Relaxed structures: LuPO4

In LuPO4, a fraction x of the P atoms was replaced by As. Every composition used one cell of 12 atoms with 2 of these sites, and the atoms and the lattice relaxed.

LuPO4 (I41/amd), relaxed in LDA (GPAW):
{"group": "I4_1/amd", "origin": 2, "cell": {"a": 6.726, "c": 5.909}, "sites": [["Lu", "4b", 0, 0.25, 0.375], ["O", "16h", 0, 0.0715, 0.7104], ["P", "4a", 0, 0.25, 0.875]]}

Lu2AsPO8 (I-4m2), relaxed in r2SCAN (VASP) (doubtful: two programs disagree under PBEsol):
{"group": "I-4m2", "cell": {"a": 6.898, "c": 6.108}, "sites": [["As", "2b", 0, 0, 0.5], ["Lu", "2a", 0, 0, 0], ["Lu", "2c", 0, 0.5, 0.25], ["O", "8i", 0, 0.1848, 0.319], ["O", "8i", 0, 0.3257, 0.9085], ["P", "2d", 0, 0.5, 0.75]]}

Lu2AsPO8 (I-4m2), relaxed in PBEsol (VASP) (doubtful: two programs disagree under PBEsol):
{"group": "I-4m2", "cell": {"a": 6.897, "c": 6.097}, "sites": [["As", "2b", 0, 0, 0.5], ["Lu", "2a", 0, 0, 0], ["Lu", "2c", 0, 0.5, 0.25], ["O", "8i", 0, 0.1855, 0.3162], ["O", "8i", 0, 0.325, 0.9106], ["P", "2d", 0, 0.5, 0.75]]}

Lu2AsPO8 (I-4m2), relaxed in LDA (GPAW):
{"group": "I-4m2", "cell": {"a": 6.82, "c": 6.049}, "sites": [["As", "2b", 0, 0, 0.5], ["Lu", "2a", 0, 0, 0], ["Lu", "2c", 0, 0.5, 0.25], ["O", "8i", 0, 0.1862, 0.3156], ["O", "8i", 0, 0.3236, 0.912], ["P", "2d", 0, 0.5, 0.75]]}

LuAsO4 (I41/amd), relaxed in LDA (GPAW):
{"group": "I4_1/amd", "origin": 2, "cell": {"a": 6.894, "c": 6.194}, "sites": [["As", "4a", 0, 0.25, 0.875], ["Lu", "4b", 0, 0.25, 0.375], ["O", "16h", 0, 0.0656, 0.6932]]}
